Relaxed structures: InGa3As2Sb2

In InGa3As2Sb2, one In atom in 4 was replaced by Al or Ti. All runs used one cell of 32 atoms, in which the atoms and the lattice relaxed.

InGa3As2Sb2 (C2), relaxed in HSE06:
{"group": "C2", "cell": {"a": 13.359, "b": 6.024, "c": 6.027, "beta": 116.46}, "sites": [["As", "4c", 0.1297, 0.7394, 0.3913], ["Ga", "2b", 0, 0.5235, 0.5], ["Ga", "4c", 0.25, 0.9988, 0.7266], ["In", "2a", 0, 0.976, 0], ["Sb", "4c", 0.1291, 0.262, 0.8681]]}

InGa3As2Sb2 (C2), relaxed in PBEsol:
{"group": "C2", "cell": {"a": 13.299, "b": 6.01, "c": 6.007, "beta": 116.59}, "sites": [["As", "4c", 0.1298, 0.7387, 0.3919], ["Ga", "2b", 0, 0.5245, 0.5], ["Ga", "4c", 0.25, 0.499, 0.274], ["In", "2a", 0, 0.9758, 0], ["Sb", "4c", 0.1292, 0.2621, 0.8678]]}

Al substituting for In in InGa3As2Sb2 (C2), 1 in 4, relaxed in HSE06:
32
Lattice="2.6955 5.9983 -5.3609 2.6955 -5.9983 -5.3609 -7.9741 0 -10.6654" pbc="T T T"
Ga -3.922 2.855 -18.712
Ga -1.334 0.001 -17.285
As -3.183 1.569 -16.741
As -0.711 -1.455 -15.367
Ga -2.569 -3.023 -14.83
Ga -2.572 3.034 -14.829
Sb -4.655 4.488 -14.024
Sb -4.6 -1.569 -13.937
Ga 0.013 -0.141 -13.394
Sb -1.947 -4.579 -12.773
Sb -2.012 1.44 -12.777
Ga -4.062 0.006 -11.871
As 0.793 -1.427 -11.426
As -5.991 1.505 -11.352
In -1.292 -2.849 -10.694
In -1.292 3.14 -10.694
As -3.376 -1.427 -9.961
As 3.408 1.505 -10.035
Ga 1.479 0.006 -9.516
Sb -0.636 -4.579 -8.614
Sb -0.571 1.44 -8.61
Ga -2.597 -0.141 -7.993
Sb 2.017 -1.569 -7.45
Sb 2.072 4.488 -7.363
Ga -0.014 -3.023 -6.557
Ga -0.011 3.034 -6.559
As -1.872 -1.455 -6.021
Al 2.696 -5.847 -5.361
In 2.696 0.147 -5.361
As 0.6 1.569 -4.646
Ga -1.25 0.001 -4.103
Ga 1.339 2.855 -2.676

Al substituting for In in InGa3As2Sb2 (C2), 1 in 4, relaxed in PBEsol:
32
Lattice="2.686 5.976 -5.3416 2.686 -5.976 -5.3416 -7.9247 0 -10.6163" pbc="T T T"
Ga -3.887 2.84 -18.635
Ga -1.314 0.001 -17.212
As -3.15 1.566 -16.672
As -0.697 -1.448 -15.304
Ga -2.542 -3.011 -14.771
Ga -2.546 3.024 -14.768
Sb -4.621 4.468 -13.961
Sb -4.564 -1.565 -13.874
Ga 0.022 -0.144 -13.342
Sb -1.927 -4.565 -12.722
Sb -1.993 1.432 -12.728
Ga -4.034 0.007 -11.817
As 0.8 -1.419 -11.383
As -5.948 1.503 -11.302
In -1.276 -2.835 -10.65
In -1.276 3.13 -10.65
As 3.395 1.503 -9.997
As -3.353 -1.419 -9.916
Ga 1.481 0.007 -9.483
Sb -0.626 -4.565 -8.577
Sb -0.559 1.432 -8.572
Ga -2.575 -0.144 -7.957
Sb 2.011 -1.565 -7.425
Sb 2.068 4.468 -7.338
Ga -0.011 -3.011 -6.529
Ga -0.006 3.024 -6.531
As -1.855 -1.448 -5.995
Al 2.686 -5.82 -5.342
In 2.686 0.15 -5.342
As 0.597 1.566 -4.628
Ga -1.238 0.001 -4.087
Ga 1.335 2.84 -2.665

Al substituting for In in InGa3As2Sb2 (C2), 1 in 4, relaxed in r2SCAN:
32
Lattice="2.6935 5.9918 -5.355 2.6935 -5.9918 -5.355 -7.9627 0 -10.6511" pbc="T T T"
Ga -3.913 2.849 -18.689
Ga -1.33 0.001 -17.261
As -3.172 1.57 -16.722
As -0.711 -1.451 -15.347
Ga -2.563 -3.02 -14.814
Ga -2.565 3.03 -14.812
Sb -4.647 4.48 -14.004
Sb -4.592 -1.57 -13.916
Ga 0.015 -0.144 -13.378
Sb -1.942 -4.577 -12.76
Sb -2.008 1.436 -12.764
Ga -4.057 0.007 -11.853
As 0.798 -1.422 -11.414
As -5.981 1.505 -11.338
In -1.288 -2.842 -10.681
In -1.288 3.141 -10.681
As 3.405 1.505 -10.023
As -3.374 -1.422 -9.947
Ga 1.481 0.007 -9.508
Sb -0.634 -4.577 -8.601
Sb -0.568 1.436 -8.597
Ga -2.591 -0.144 -7.983
Sb 2.016 -1.57 -7.445
Sb 2.071 4.48 -7.357
Ga -0.013 -3.02 -6.547
Ga -0.011 3.03 -6.549
As -1.864 -1.451 -6.015
Al 2.693 -5.836 -5.355
In 2.693 0.151 -5.355
As 0.596 1.57 -4.639
Ga -1.246 0.001 -4.1
Ga 1.338 2.849 -2.673

Ti substituting for In in InGa3As2Sb2 (C2), 1 in 4, spin-polarized, relaxed in HSE06:
32
Lattice="2.7208 5.9996 -5.3835 2.7208 -5.9996 -5.3835 -7.9771 0 -10.6743" pbc="T T T"
Ga -1.305 -0.02 -17.33
As -3.154 1.559 -16.777
As -0.654 -1.451 -15.4
Ga -2.514 -3.016 -14.867
Ga -2.544 3.037 -14.873
Sb -4.648 4.491 -14.065
Sb -4.582 -1.594 -13.978
Ga 0.079 -0.138 -13.431
Ga -6.605 2.853 -13.376
Sb -1.944 -4.589 -12.803
Sb -1.948 1.442 -12.826
Ga -3.982 -0.013 -11.928
As 0.821 -1.434 -11.453
As -5.874 1.521 -11.409
In -1.268 -2.866 -10.721
In -1.268 3.135 -10.721
As -3.356 -1.434 -9.988
As 3.339 1.521 -10.032
Ga 1.446 -0.013 -9.513
Sb -0.592 -4.589 -8.639
Sb -0.587 1.442 -8.615
Ga 4.069 2.853 -8.065
Ga -2.615 -0.138 -8.01
Sb 2.047 -1.594 -7.463
Sb 2.113 4.491 -7.377
Ga -0.022 -3.016 -6.574
Ga 0.009 3.037 -6.569
As -1.881 -1.451 -6.042
Ti 2.721 -5.711 -5.384
In 2.721 0.143 -5.384
As 0.619 1.559 -4.665
Ga -1.23 -0.02 -4.111

Ti substituting for In in InGa3As2Sb2 (C2), 1 in 4, spin-polarized, relaxed in PBEsol:
32
Lattice="2.7032 5.9836 -5.3588 2.7032 -5.9836 -5.3588 -7.9291 0 -10.6271" pbc="T T T"
Ga -1.302 -0.012 -17.262
As -3.134 1.56 -16.706
As -0.663 -1.445 -15.343
Ga -2.504 -3.007 -14.796
Ga -2.524 3.028 -14.811
Sb -4.628 4.487 -14.029
Sb -4.556 -1.583 -13.906
Ga 0.065 -0.143 -13.381
Ga -6.57 2.835 -13.303
Sb -1.951 1.438 -12.768
Sb -1.926 -4.577 -12.748
Ga -3.974 -0.01 -11.858
As 0.813 -1.424 -11.412
As -5.876 1.504 -11.331
In -1.261 -2.853 -10.672
In -1.261 3.13 -10.672
As 3.353 1.504 -10.014
As -3.336 -1.424 -9.933
Ga 1.452 -0.01 -9.487
Sb -0.597 -4.577 -8.597
Sb -0.572 1.438 -8.576
Ga -2.588 -0.143 -7.964
Ga 4.048 2.835 -8.041
Sb 2.034 -1.583 -7.439
Sb 2.106 4.487 -7.315
Ga -0.019 -3.007 -6.548
Ga 0.002 3.028 -6.533
As -1.86 -1.445 -6.001
Ti 2.703 -5.726 -5.359
In 2.703 0.146 -5.359
As 0.612 1.56 -4.639
Ga -1.221 -0.012 -4.083

Ti substituting for In in InGa3As2Sb2 (C2), 1 in 4, spin-polarized, relaxed in r2SCAN:
32
Lattice="2.7163 5.9929 -5.3778 2.7163 -5.9929 -5.3778 -7.9631 0 -10.6624" pbc="T T T"
Ga -1.305 -0.023 -17.312
As -3.143 1.561 -16.761
As -0.659 -1.448 -15.383
Ga -2.537 3.034 -14.86
Ga -2.509 -3.014 -14.849
Sb -4.644 4.489 -14.059
Sb -4.575 -1.592 -13.958
Ga 0.076 -0.142 -13.418
Ga -6.593 2.844 -13.359
Sb -1.938 -4.588 -12.79
Sb -1.948 1.44 -12.814
Ga -3.981 -0.01 -11.91
As 0.823 -1.428 -11.444
As -5.872 1.519 -11.39
In -1.265 -2.859 -10.709
In -1.265 3.135 -10.709
As -3.353 -1.428 -9.974
As 3.342 1.519 -10.028
Ga 1.45 -0.01 -9.508
Sb -0.592 -4.588 -8.628
Sb -0.582 1.44 -8.604
Ga 4.063 2.844 -8.059
Ga -2.606 -0.142 -8
Sb 2.045 -1.592 -7.46
Sb 2.113 4.489 -7.359
Ga -0.021 -3.014 -6.569
Ga 0.007 3.034 -6.558
As -1.871 -1.448 -6.035
Ti 2.716 -5.706 -5.378
In 2.716 0.147 -5.378
As 0.613 1.561 -4.657
Ga -1.225 -0.023 -4.106
